Relaxed structures: Pb2CdS2Se

Hydrostatic pressure was applied to Pb2CdS2Se. The atoms and the lattice relaxed at each pressure.

Pb2CdS2Se (P-3m1), relaxed in r2SCAN (VASP):
{"group": "P-3m1", "cell": {"a": 4.146, "c": 10.189}, "sites": [["Cd", "1b", 0, 0, 0.5], ["Pb", "2d", "1/3", "2/3", 0.8156], ["S", "2d", "1/3", "2/3", 0.3585], ["Se", "1a", 0, 0, 0]]}

Pb2CdS2Se (P-3m1), relaxed in LDA (GPAW):
{"group": "P-3m1", "cell": {"a": 4.056, "c": 9.929}, "sites": [["Cd", "1b", 0, 0, 0.5], ["Pb", "2d", "1/3", "2/3", 0.8148], ["S", "2d", "1/3", "2/3", 0.3603], ["Se", "1a", 0, 0, 0]]}

Pb2CdS2Se (P-3m1), at 1 GPa, relaxed in r2SCAN (VASP):
{"group": "P-3m1", "cell": {"a": 4.124, "c": 10.136}, "sites": [["Cd", "1b", 0, 0, 0.5], ["Pb", "2d", "1/3", "2/3", 0.8155], ["S", "2d", "1/3", "2/3", 0.3586], ["Se", "1a", 0, 0, 0]]}

Pb2CdS2Se (P-3m1), at 1 GPa, relaxed in PBEsol (VASP):
{"group": "P-3m1", "cell": {"a": 4.084, "c": 9.992}, "sites": [["Cd", "1b", 0, 0, 0.5], ["Pb", "2d", "1/3", "2/3", 0.815], ["S", "2d", "1/3", "2/3", 0.3594], ["Se", "1a", 0, 0, 0]]}

Pb2CdS2Se (P-3m1), at 1 GPa, relaxed in LDA (GPAW):
{"group": "P-3m1", "cell": {"a": 4.038, "c": 9.882}, "sites": [["Cd", "1b", 0, 0, 0.5], ["Pb", "2d", "1/3", "2/3", 0.8147], ["S", "2d", "1/3", "2/3", 0.3604], ["Se", "1a", 0, 0, 0]]}

Pb2CdS2Se (P-3m1), at 2 GPa, relaxed in r2SCAN (VASP):
{"group": "P-3m1", "cell": {"a": 4.105, "c": 10.086}, "sites": [["Cd", "1b", 0, 0, 0.5], ["Pb", "2d", "1/3", "2/3", 0.8154], ["S", "2d", "1/3", "2/3", 0.3586], ["Se", "1a", 0, 0, 0]]}

Pb2CdS2Se (P-3m1), at 2 GPa, relaxed in PBEsol (VASP):
{"group": "P-3m1", "cell": {"a": 4.066, "c": 9.944}, "sites": [["Cd", "1b", 0, 0, 0.5], ["Pb", "2d", "1/3", "2/3", 0.8149], ["S", "2d", "1/3", "2/3", 0.3594], ["Se", "1a", 0, 0, 0]]}

Pb2CdS2Se (P-3m1), at 2 GPa, relaxed in LDA (GPAW):
{"group": "P-3m1", "cell": {"a": 4.021, "c": 9.838}, "sites": [["Cd", "1b", 0, 0, 0.5], ["Pb", "2d", "1/3", "2/3", 0.8146], ["S", "2d", "1/3", "2/3", 0.3604], ["Se", "1a", 0, 0, 0]]}

Pb2CdS2Se (P-3m1), at 3 GPa, relaxed in r2SCAN (VASP):
{"group": "P-3m1", "cell": {"a": 4.086, "c": 10.04}, "sites": [["Cd", "1b", 0, 0, 0.5], ["Pb", "2d", "1/3", "2/3", 0.8154], ["S", "2d", "1/3", "2/3", 0.3587], ["Se", "1a", 0, 0, 0]]}

Pb2CdS2Se (P-3m1), at 3 GPa, relaxed in PBEsol (VASP):
{"group": "P-3m1", "cell": {"a": 4.048, "c": 9.898}, "sites": [["Cd", "1b", 0, 0, 0.5], ["Pb", "2d", "1/3", "2/3", 0.8148], ["S", "2d", "1/3", "2/3", 0.3595], ["Se", "1a", 0, 0, 0]]}

Pb2CdS2Se (P-3m1), at 3 GPa, relaxed in LDA (GPAW):
{"group": "P-3m1", "cell": {"a": 4.005, "c": 9.795}, "sites": [["Cd", "1b", 0, 0, 0.5], ["Pb", "2d", "1/3", "2/3", 0.8146], ["S", "2d", "1/3", "2/3", 0.3605], ["Se", "1a", 0, 0, 0]]}
